Crystal record: NaLi3B4O8 (P1)

NaLi3B4O8 was modelled from LiBO2 (P21/c) by replacing 25% of the Li by Na in an ordered pattern.

Method
Structure relaxed by PBEsol in the program VASP. Also run on that structure: the hybrid HSE06 (VASP). Relaxed separately: the machine-learned potential SevenNet-l3i5.

Computing times, on virtual CPUs of a shared server
Method | k-points | One run
PBEsol (VASP) | 5×5×4 | 4.7 min on 1 CPU
HSE06 (VASP) | 3×3×2 | 3.4 min on 4 CPUs
SevenNet-l3i5 | n/a | 1.1 s on 1 CPU
One run is the wall time to compute the 16-atom cell from scratch, at fixed geometry with those k-points, plus any analysis of its bands, orbitals and charges, which differs between methods.

Structure
The crystal is triclinic (P1). Its primitive cell in fractional coordinates:
a, b, c = 5.723, 4.401, 6.903 Å; α, β, γ = 88.87°, 106.17°, 90.31°
Na 0.5536 0.2506 0.6239
Li 0.4479 0.7223 0.8715
Li 0.4252 0.782 0.3375
Li 0.5575 0.2805 0.1404
B 0.8894 0.6845 0.7261
B 0.1412 0.1856 0.8013
B 0.1097 0.3119 0.2668
B 0.8653 0.8126 0.2181
O 0.9376 0.37 0.7446
O 0.0976 0.8688 0.7833
O 0.0753 0.6311 0.2669
O 0.9006 0.131 0.2298
O 0.6555 0.7664 0.6576
O 0.3706 0.2799 0.8652
O 0.3366 0.2098 0.3054
O 0.6362 0.7131 0.1616

Na has 5 O at 2.19 to 2.34 Å; Li has 4 O at 1.90 to 2.24 Å; B has 3 O at 1.33 to 1.42 Å.

Properties
Band gap (eV): PBEsol gives 4.84, HSE06 gives 6.69
Formation energy (eV/atom): PBEsol gives −2.387, SevenNet-l3i5 gives −2.340
Volume per atom (Å³): PBEsol gives 10.43, SevenNet-l3i5 gives 10.92
Bulk modulus (GPa): SevenNet-l3i5 gives 51
Harmonic-mean electron mass (m_e): PBEsol gives 0.615

In PBEsol the gap is direct; the valence edge is mainly O p; the conduction edge is mainly O s.

Stability
At 0 K, SevenNet-l3i5 finds no imaginary vibration in a supercell of 64 atoms.